Relaxed structures: CuInO2

Films of CuInO2 with (10-10) faces were cut to different thicknesses. Each has the bulk's composition, and bare surfaces. The in-plane lattice was held at the bulk's, and all atoms relaxed.

CuInO2 (R-3m), relaxed in PBE (GPAW):
{"group": "R-3m", "cell": {"a": 3.347, "c": 17.569}, "sites": [["Cu", "3a", 0, 0, 0], ["In", "3b", 0, 0, 0.5], ["O", "6c", 0, 0, 0.106]]}
